Relaxed structures: Sn5Ge4Si

A uniaxial stress strained Sn5Ge4Si along [010]. Positive strain is tensile. Indices refer to the conventional cell of the ordered crystal (Cm). The atoms and the rest of the lattice relaxed, so that the only stress is the imposed one.

Sn5Ge4Si (Cm), relaxed in revTPSS (VASP):
{"group": "Cm", "cell": {"a": 14.295, "b": 4.31, "c": 10.553, "beta": 119.23}, "sites": [["Ge", "2a", 0.0086, 0, 0], ["Ge", "2a", 0.2013, 0, 0.063], ["Ge", "2a", 0.2082, 0, 0.832], ["Ge", "2a", 0.2971, 0.5, 0.422], ["Si", "2a", 0.2872, 0.5, 0.187], ["Sn", "2a", 0.1059, 0.5, 0.4032], ["Sn", "2a", 0.1134, 0.5, 0.6751], ["Sn", "2a", 0.3916, 0, 0.579], ["Sn", "2a", 0.4016, 0, 0.854], ["Sn", "2a", 0.4852, 0.5, 0.2348]]}

Sn5Ge4Si (Cm), relaxed in LDA (CP2K):
{"group": "Cm", "cell": {"a": 14.016, "b": 4.234, "c": 10.345, "beta": 119.3}, "sites": [["Ge", "2a", 0.0083, 0, 0.0001], ["Ge", "2a", 0.201, 0, 0.0612], ["Ge", "2a", 0.2072, 0, 0.8294], ["Ge", "2a", 0.2974, 0.5, 0.4243], ["Si", "2a", 0.2881, 0.5, 0.1882], ["Sn", "2a", 0.1051, 0.5, 0.402], ["Sn", "2a", 0.1124, 0.5, 0.6728], ["Sn", "2a", 0.3922, 0, 0.581], ["Sn", "2a", 0.4018, 0, 0.8546], ["Sn", "2a", 0.4867, 0.5, 0.2364]]}

Sn5Ge4Si (Cm), +1% uniaxial strain along [010], relaxed in r2SCAN (VASP):
{"group": "Cm", "cell": {"a": 14.258, "b": 4.349, "c": 10.524, "beta": 119.42}, "sites": [["Ge", "2a", 0.0082, 0, 0.9997], ["Ge", "2a", 0.2011, 0, 0.0622], ["Ge", "2a", 0.2075, 0, 0.8308], ["Ge", "2a", 0.2975, 0.5, 0.423], ["Si", "2a", 0.2873, 0.5, 0.1877], ["Sn", "2a", 0.1053, 0.5, 0.4019], ["Sn", "2a", 0.1137, 0.5, 0.6749], ["Sn", "2a", 0.3913, 0, 0.5789], ["Sn", "2a", 0.4022, 0, 0.8552], ["Sn", "2a", 0.4859, 0.5, 0.2357]]}

Sn5Ge4Si (Cm), +1% uniaxial strain along [010], relaxed in PBEsol (VASP):
{"group": "Cm", "cell": {"a": 14.212, "b": 4.334, "c": 10.488, "beta": 119.4}, "sites": [["Ge", "2a", 0.0086, 0, 0.9998], ["Ge", "2a", 0.2016, 0, 0.0631], ["Ge", "2a", 0.2078, 0, 0.8313], ["Ge", "2a", 0.2974, 0.5, 0.4225], ["Si", "2a", 0.2867, 0.5, 0.1864], ["Sn", "2a", 0.1055, 0.5, 0.4025], ["Sn", "2a", 0.1137, 0.5, 0.6755], ["Sn", "2a", 0.3911, 0, 0.5787], ["Sn", "2a", 0.4022, 0, 0.855], ["Sn", "2a", 0.4853, 0.5, 0.2352]]}

Sn5Ge4Si (Cm), +1% uniaxial strain along [010], relaxed in revTPSS (VASP):
{"group": "Cm", "cell": {"a": 14.274, "b": 4.353, "c": 10.533, "beta": 119.43}, "sites": [["Ge", "2a", 0.2026, 0, 0.5776], ["Ge", "2a", 0.2921, 0.5, 0.1683], ["Ge", "2a", 0.2984, 0.5, 0.9365], ["Ge", "2a", 0.4918, 0.5, 0.0006], ["Si", "2a", 0.2132, 0, 0.8135], ["Sn", "2a", 0.0144, 0, 0.7646], ["Sn", "2a", 0.098, 0.5, 0.1456], ["Sn", "2a", 0.1088, 0.5, 0.4216], ["Sn", "2a", 0.3861, 0, 0.3243], ["Sn", "2a", 0.3946, 0, 0.5974]]}

Sn5Ge4Si (Cm), +1% uniaxial strain along [010], relaxed in LDA (CP2K):
{"group": "Cm", "cell": {"a": 14.0, "b": 4.277, "c": 10.329, "beta": 119.5}, "sites": [["Ge", "2a", 0.2024, 0, 0.5753], ["Ge", "2a", 0.293, 0.5, 0.1709], ["Ge", "2a", 0.2988, 0.5, 0.9383], ["Ge", "2a", 0.492, 0.5, 0.0004], ["Si", "2a", 0.2122, 0, 0.8122], ["Sn", "2a", 0.013, 0, 0.7632], ["Sn", "2a", 0.0979, 0.5, 0.145], ["Sn", "2a", 0.1082, 0.5, 0.4196], ["Sn", "2a", 0.3872, 0, 0.3266], ["Sn", "2a", 0.3953, 0, 0.5985]]}

Sn5Ge4Si (Cm), +2% uniaxial strain along [010], relaxed in r2SCAN (VASP):
{"group": "Cm", "cell": {"a": 14.244, "b": 4.392, "c": 10.508, "beta": 119.62}, "sites": [["Ge", "2a", 0.2023, 0, 0.5766], ["Ge", "2a", 0.2927, 0.5, 0.1695], ["Ge", "2a", 0.2987, 0.5, 0.9375], ["Ge", "2a", 0.4921, 0.5, 0.0009], ["Si", "2a", 0.213, 0, 0.8126], ["Sn", "2a", 0.0138, 0, 0.7638], ["Sn", "2a", 0.0975, 0.5, 0.1444], ["Sn", "2a", 0.109, 0.5, 0.4216], ["Sn", "2a", 0.3859, 0, 0.3245], ["Sn", "2a", 0.3951, 0, 0.5986]]}

Sn5Ge4Si (Cm), +2% uniaxial strain along [010], relaxed in PBEsol (VASP):
{"group": "Cm", "cell": {"a": 14.192, "b": 4.377, "c": 10.469, "beta": 119.61}, "sites": [["Ge", "2a", 0.0083, 0, 0.9993], ["Ge", "2a", 0.202, 0, 0.0637], ["Ge", "2a", 0.2075, 0, 0.831], ["Ge", "2a", 0.2977, 0.5, 0.4229], ["Si", "2a", 0.2863, 0.5, 0.186], ["Sn", "2a", 0.105, 0.5, 0.4018], ["Sn", "2a", 0.1142, 0.5, 0.6762], ["Sn", "2a", 0.3908, 0, 0.578], ["Sn", "2a", 0.4026, 0, 0.8554], ["Sn", "2a", 0.4856, 0.5, 0.2357]]}

Sn5Ge4Si (Cm), +2% uniaxial strain along [010], relaxed in revTPSS (VASP):
{"group": "Cm", "cell": {"a": 14.255, "b": 4.396, "c": 10.514, "beta": 119.64}, "sites": [["Ge", "2a", 0.0079, 0, 0.9989], ["Ge", "2a", 0.202, 0, 0.064], ["Ge", "2a", 0.2077, 0, 0.8314], ["Ge", "2a", 0.2976, 0.5, 0.4228], ["Si", "2a", 0.2865, 0.5, 0.186], ["Sn", "2a", 0.1049, 0.5, 0.402], ["Sn", "2a", 0.1143, 0.5, 0.6764], ["Sn", "2a", 0.3908, 0, 0.5778], ["Sn", "2a", 0.4024, 0, 0.8549], ["Sn", "2a", 0.4859, 0.5, 0.2359]]}

Sn5Ge4Si (Cm), +2% uniaxial strain along [010], relaxed in LDA (CP2K):
{"group": "Cm", "cell": {"a": 13.985, "b": 4.319, "c": 10.312, "beta": 119.69}, "sites": [["Ge", "2a", 0.2021, 0, 0.575], ["Ge", "2a", 0.2933, 0.5, 0.1711], ["Ge", "2a", 0.2985, 0.5, 0.9378], ["Ge", "2a", 0.4923, 0.5, 0.0008], ["Si", "2a", 0.2125, 0, 0.8126], ["Sn", "2a", 0.0127, 0, 0.7627], ["Sn", "2a", 0.0976, 0.5, 0.1446], ["Sn", "2a", 0.1085, 0.5, 0.4201], ["Sn", "2a", 0.3868, 0, 0.3261], ["Sn", "2a", 0.3957, 0, 0.599]]}

Sn5Ge4Si (Cm), +3% uniaxial strain along [010], relaxed in r2SCAN (VASP):
{"group": "Cm", "cell": {"a": 14.229, "b": 4.435, "c": 10.491, "beta": 119.82}, "sites": [["Ge", "2a", 0.0076, 0, 0.9986], ["Ge", "2a", 0.2016, 0, 0.0629], ["Ge", "2a", 0.2071, 0, 0.8302], ["Ge", "2a", 0.298, 0.5, 0.4238], ["Si", "2a", 0.2868, 0.5, 0.187], ["Sn", "2a", 0.1045, 0.5, 0.4008], ["Sn", "2a", 0.1145, 0.5, 0.6761], ["Sn", "2a", 0.3907, 0, 0.5779], ["Sn", "2a", 0.4028, 0, 0.856], ["Sn", "2a", 0.4865, 0.5, 0.2366]]}

Sn5Ge4Si (Cm), +3% uniaxial strain along [010], relaxed in PBEsol (VASP):
{"group": "Cm", "cell": {"a": 14.173, "b": 4.42, "c": 10.45, "beta": 119.83}, "sites": [["Ge", "2a", 0.202, 0, 0.5768], ["Ge", "2a", 0.2927, 0.5, 0.1692], ["Ge", "2a", 0.2976, 0.5, 0.9356], ["Ge", "2a", 0.4921, 0.5, 0.0013], ["Si", "2a", 0.2141, 0, 0.8146], ["Sn", "2a", 0.0141, 0, 0.7638], ["Sn", "2a", 0.097, 0.5, 0.1441], ["Sn", "2a", 0.1096, 0.5, 0.4227], ["Sn", "2a", 0.3853, 0, 0.3231], ["Sn", "2a", 0.3956, 0, 0.5988]]}

Sn5Ge4Si (Cm), +3% uniaxial strain along [010], relaxed in revTPSS (VASP):
{"group": "Cm", "cell": {"a": 14.232, "b": 4.439, "c": 10.493, "beta": 119.85}, "sites": [["Ge", "2a", 0.0076, 0, 0.9983], ["Ge", "2a", 0.2024, 0, 0.0648], ["Ge", "2a", 0.2075, 0, 0.8311], ["Ge", "2a", 0.2979, 0.5, 0.4231], ["Si", "2a", 0.286, 0.5, 0.1854], ["Sn", "2a", 0.1044, 0.5, 0.4014], ["Sn", "2a", 0.1148, 0.5, 0.6772], ["Sn", "2a", 0.3904, 0, 0.577], ["Sn", "2a", 0.4029, 0, 0.8554], ["Sn", "2a", 0.4861, 0.5, 0.2364]]}

Sn5Ge4Si (Cm), +3% uniaxial strain along [010], relaxed in LDA (CP2K):
{"group": "Cm", "cell": {"a": 13.969, "b": 4.361, "c": 10.294, "beta": 119.87}, "sites": [["Ge", "2a", 0.2019, 0, 0.5747], ["Ge", "2a", 0.2935, 0.5, 0.1714], ["Ge", "2a", 0.2981, 0.5, 0.9373], ["Ge", "2a", 0.4925, 0.5, 0.0013], ["Si", "2a", 0.2128, 0, 0.8131], ["Sn", "2a", 0.0125, 0, 0.7623], ["Sn", "2a", 0.0972, 0.5, 0.1442], ["Sn", "2a", 0.1088, 0.5, 0.4207], ["Sn", "2a", 0.3864, 0, 0.3254], ["Sn", "2a", 0.3962, 0, 0.5996]]}

Sn5Ge4Si (Cm), +3% uniaxial strain along [010], other dimensions held, relaxed in r2SCAN (VASP):
{"group": "Cm", "cell": {"a": 14.273, "b": 4.435, "c": 10.539, "beta": 119.23}, "sites": [["Ge", "2a", 0.0077, 0, 0.9988], ["Ge", "2a", 0.2014, 0, 0.0625], ["Ge", "2a", 0.207, 0, 0.8298], ["Ge", "2a", 0.2979, 0.5, 0.4239], ["Si", "2a", 0.2871, 0.5, 0.1875], ["Sn", "2a", 0.1044, 0.5, 0.4008], ["Sn", "2a", 0.1142, 0.5, 0.6757], ["Sn", "2a", 0.3908, 0, 0.5781], ["Sn", "2a", 0.4028, 0, 0.8561], ["Sn", "2a", 0.4867, 0.5, 0.2368]]}

Sn5Ge4Si (Cm), +3% uniaxial strain along [010], other dimensions held, relaxed in PBEsol (VASP):
{"group": "Cm", "cell": {"a": 14.234, "b": 4.42, "c": 10.509, "beta": 119.2}, "sites": [["Ge", "2a", 0.2022, 0, 0.5766], ["Ge", "2a", 0.2928, 0.5, 0.1698], ["Ge", "2a", 0.2979, 0.5, 0.9364], ["Ge", "2a", 0.492, 0.5, 0.001], ["Si", "2a", 0.2136, 0, 0.8139], ["Sn", "2a", 0.014, 0, 0.7636], ["Sn", "2a", 0.0969, 0.5, 0.1441], ["Sn", "2a", 0.1094, 0.5, 0.4223], ["Sn", "2a", 0.3857, 0, 0.3236], ["Sn", "2a", 0.3956, 0, 0.5988]]}

Sn5Ge4Si (Cm), +3% uniaxial strain along [010], other dimensions held, relaxed in revTPSS (VASP):
{"group": "Cm", "cell": {"a": 14.295, "b": 4.439, "c": 10.553, "beta": 119.23}, "sites": [["Ge", "2a", 0.0077, 0, 0.9987], ["Ge", "2a", 0.202, 0, 0.0639], ["Ge", "2a", 0.2073, 0, 0.8305], ["Ge", "2a", 0.2978, 0.5, 0.4233], ["Si", "2a", 0.2865, 0.5, 0.1862], ["Sn", "2a", 0.1044, 0.5, 0.4014], ["Sn", "2a", 0.1143, 0.5, 0.6765], ["Sn", "2a", 0.3907, 0, 0.5775], ["Sn", "2a", 0.4029, 0, 0.8555], ["Sn", "2a", 0.4863, 0.5, 0.2367]]}

Sn5Ge4Si (Cm), +3% uniaxial strain along [010], other dimensions held, relaxed in LDA (CP2K):
{"group": "Cm", "cell": {"a": 14.015, "b": 4.361, "c": 10.344, "beta": 119.3}, "sites": [["Ge", "2a", 0.202, 0, 0.5746], ["Ge", "2a", 0.2935, 0.5, 0.1718], ["Ge", "2a", 0.2984, 0.5, 0.9378], ["Ge", "2a", 0.4925, 0.5, 0.0011], ["Si", "2a", 0.2125, 0, 0.8126], ["Sn", "2a", 0.0123, 0, 0.7621], ["Sn", "2a", 0.0972, 0.5, 0.1442], ["Sn", "2a", 0.1087, 0.5, 0.4205], ["Sn", "2a", 0.3868, 0, 0.3259], ["Sn", "2a", 0.3962, 0, 0.5996]]}
